Relaxed structures: K2PCl5

In K2PCl5, every Cl atom was replaced by F, Br or I. Each began in the structure of K2PCl5, and the atoms and the lattice relaxed within its symmetry.

K2PCl5 (I4mm), relaxed in r2SCAN (our DFT code):
{"group": "I4mm", "cell": {"a": 7.271, "c": 8.507}, "sites": [["Cl", "2a", 0, 0, 0.9949], ["Cl", "8c", 0.2356, 0.2356, 0.7487], ["K", "4b", 0, 0.5, 0.4989], ["P", "2a", 0, 0, 0.7524]]}

K2PCl5 (I4mm), relaxed in PBEsol (our DFT code):
{"group": "I4mm", "cell": {"a": 7.202, "c": 8.474}, "sites": [["Cl", "2a", 0, 0, 0.997], ["Cl", "8c", 0.2355, 0.2355, 0.7484], ["K", "4b", 0, 0.5, 0.4984], ["P", "2a", 0, 0, 0.7522]]}

K2PCl5 (I4mm), relaxed in LDA (VASP):
{"group": "I4mm", "cell": {"a": 6.994, "c": 8.198}, "sites": [["Cl", "2a", 0, 0, 0.0004], ["Cl", "8c", 0.2411, 0.2411, 0.7485], ["K", "4b", 0, 0.5, 0.498], ["P", "2a", 0, 0, 0.7493]]}

K2PCl5 (I4mm), relaxed in r2SCAN+D3(BJ) (our DFT code):
{"group": "I4mm", "cell": {"a": 7.188, "c": 8.4}, "sites": [["Cl", "2a", 0, 0, 0.9961], ["Cl", "8c", 0.2378, 0.2378, 0.7488], ["K", "4b", 0, 0.5, 0.4988], ["P", "2a", 0, 0, 0.7509]]}

K2PCl5 (I4mm), relaxed in mBEEF (VASP):
{"group": "I4mm", "cell": {"a": 7.337, "c": 8.548}, "sites": [["Cl", "2a", 0, 0, 0.9907], ["Cl", "8c", 0.2333, 0.2333, 0.7493], ["K", "4b", 0, 0.5, 0.4996], ["P", "2a", 0, 0, 0.7528]]}

K2PF5 (I4mm), relaxed in PBEsol (our DFT code):
{"group": "I4mm", "cell": {"a": 5.932, "c": 7.487}, "sites": [["F", "2a", 0, 0, 0.9545], ["F", "8c", 0.2183, 0.2183, 0.76], ["K", "4b", 0, 0.5, 0.0058], ["P", "2a", 0, 0, 0.7335]]}

K2PF5 (I4mm), relaxed in LDA (VASP):
{"group": "I4mm", "cell": {"a": 5.717, "c": 7.23}, "sites": [["F", "2a", 0, 0, 0.9591], ["F", "8c", 0.2244, 0.2244, 0.7598], ["K", "4b", 0, 0.5, 0.0055], ["P", "2a", 0, 0, 0.7306]]}

K2PF5 (I4mm), relaxed in r2SCAN+D3(BJ) (our DFT code):
{"group": "I4mm", "cell": {"a": 5.83, "c": 7.417}, "sites": [["F", "2a", 0, 0, 0.9537], ["F", "8c", 0.2206, 0.2206, 0.7601], ["K", "4b", 0, 0.5, 0.0069], ["P", "2a", 0, 0, 0.7319]]}

K2PF5 (I4mm), relaxed in mBEEF (VASP):
{"group": "I4mm", "cell": {"a": 5.95, "c": 7.522}, "sites": [["F", "2a", 0, 0, 0.9513], ["F", "8c", 0.217, 0.217, 0.7601], ["K", "4b", 0, 0.5, 0.0072], ["P", "2a", 0, 0, 0.7337]]}

K2PBr5 (I4mm), relaxed in PBEsol (our DFT code):
{"group": "I4mm", "cell": {"a": 7.622, "c": 8.973}, "sites": [["Br", "2a", 0, 0, 0.0084], ["Br", "8c", 0.2375, 0.2375, 0.7453], ["K", "4b", 0, 0.5, 0.4958], ["P", "2a", 0, 0, 0.7584]]}

K2PBr5 (I4mm), relaxed in LDA (VASP):
{"group": "I4mm", "cell": {"a": 7.439, "c": 8.694}, "sites": [["Br", "2a", 0, 0, 0.0119], ["Br", "8c", 0.242, 0.242, 0.7454], ["K", "4b", 0, 0.5, 0.4955], ["P", "2a", 0, 0, 0.7556]]}

K2PBr5 (I4mm), relaxed in r2SCAN+D3(BJ) (our DFT code):
{"group": "I4mm", "cell": {"a": 7.642, "c": 8.918}, "sites": [["Br", "2a", 0, 0, 0.0064], ["Br", "8c", 0.239, 0.239, 0.746], ["K", "4b", 0, 0.5, 0.4964], ["P", "2a", 0, 0, 0.7564]]}

K2PBr5 (I4mm), relaxed in mBEEF (VASP):
{"group": "I4mm", "cell": {"a": 7.8, "c": 9.081}, "sites": [["Br", "2a", 0, 0, 0.0003], ["Br", "8c", 0.2346, 0.2346, 0.7469], ["K", "4b", 0, 0.5, 0.4974], ["P", "2a", 0, 0, 0.7571]]}

K2PI5 (I4mm), unstable to distortion according to a learned potential, relaxed in PBEsol (our DFT code):
{"group": "I4mm", "cell": {"a": 8.289, "c": 9.597}, "sites": [["I", "2a", 0, 0, 0.0223], ["I", "8c", 0.236, 0.236, 0.7414], ["K", "4b", 0, 0.5, 0.493], ["P", "2a", 0, 0, 0.7659]]}

K2PI5 (I4mm), unstable to distortion according to a learned potential, relaxed in LDA (VASP):
{"group": "I4mm", "cell": {"a": 8.177, "c": 9.228}, "sites": [["I", "2a", 0, 0, 0.0289], ["I", "8c", 0.2379, 0.2379, 0.7407], ["K", "4b", 0, 0.5, 0.492], ["P", "2a", 0, 0, 0.764]]}

K2PI5 (I4mm), unstable to distortion according to a learned potential, relaxed in r2SCAN+D3(BJ) (our DFT code):
{"group": "I4mm", "cell": {"a": 8.363, "c": 9.608}, "sites": [["I", "2a", 0, 0, 0.0187], ["I", "8c", 0.2366, 0.2366, 0.7425], ["K", "4b", 0, 0.5, 0.4937], ["P", "2a", 0, 0, 0.7637]]}

K2PI5 (I4mm), unstable to distortion according to a learned potential, relaxed in mBEEF (VASP):
{"group": "I4mm", "cell": {"a": 8.509, "c": 9.821}, "sites": [["I", "2a", 0, 0, 0.0107], ["I", "8c", 0.2326, 0.2326, 0.7438], ["K", "4b", 0, 0.5, 0.4953], ["P", "2a", 0, 0, 0.7631]]}

K2PBr5 (I4mm), held on the lattice of K2PCl5, relaxed in r2SCAN (our DFT code):
{"group": "I4mm", "cell": {"a": 7.271, "c": 8.507}, "sites": [["Br", "2a", 0, 0, 0.0055], ["Br", "8c", 0.2473, 0.2473, 0.7482], ["K", "4b", 0, 0.5, 0.4978], ["P", "2a", 0, 0, 0.746]]}

K2PBr5 (I4mm), held on the lattice of K2PCl5, relaxed in PBEsol (our DFT code):
{"group": "I4mm", "cell": {"a": 7.202, "c": 8.474}, "sites": [["Br", "2a", 0, 0, 0.0082], ["Br", "8c", 0.2477, 0.2477, 0.7477], ["K", "4b", 0, 0.5, 0.4971], ["P", "2a", 0, 0, 0.7467]]}

K2PBr5 (I4mm), held on the lattice of K2PCl5, relaxed in LDA (VASP):
{"group": "I4mm", "cell": {"a": 6.993, "c": 8.197}, "sites": [["Br", "2a", 0, 0, 0.0065], ["Br", "8c", 0.2477, 0.2477, 0.2494], ["K", "4b", 0, 0.5, 0.4986], ["P", "2a", 0, 0, 0.7384]]}

K2PBr5 (I4mm), held on the lattice of K2PCl5, relaxed in r2SCAN+D3(BJ) (our DFT code):
{"group": "I4mm", "cell": {"a": 7.188, "c": 8.4}, "sites": [["Br", "2a", 0, 0, 0.0049], ["Br", "8c", 0.249, 0.249, 0.7489], ["K", "4b", 0, 0.5, 0.4984], ["P", "2a", 0, 0, 0.7427]]}

K2PBr5 (I4mm), held on the lattice of K2PCl5, relaxed in mBEEF (VASP):
{"group": "I4mm", "cell": {"a": 7.336, "c": 8.549}, "sites": [["Br", "2a", 0, 0, 0.0024], ["Br", "8c", 0.2447, 0.2447, 0.7486], ["K", "4b", 0, 0.5, 0.4982], ["P", "2a", 0, 0, 0.7465]]}
